Relaxed structures: V6PN2

In V6PN2, every P atom was replaced by As, Sb or Bi. Each began in the structure of V6PN2, and the atoms and the lattice relaxed within its symmetry.

V6AsN2 (P312), held on the lattice of V6PN2, relaxed in LDA (GPAW):
{"group": "P312", "cell": {"a": 5.101, "c": 4.5}, "sites": [["As", "1d", "1/3", "2/3", 0.5], ["N", "1a", 0, 0, 0], ["N", "1f", "2/3", "1/3", 0.5], ["V", "6l", 0.3451, 0.05, 0.2334]]}
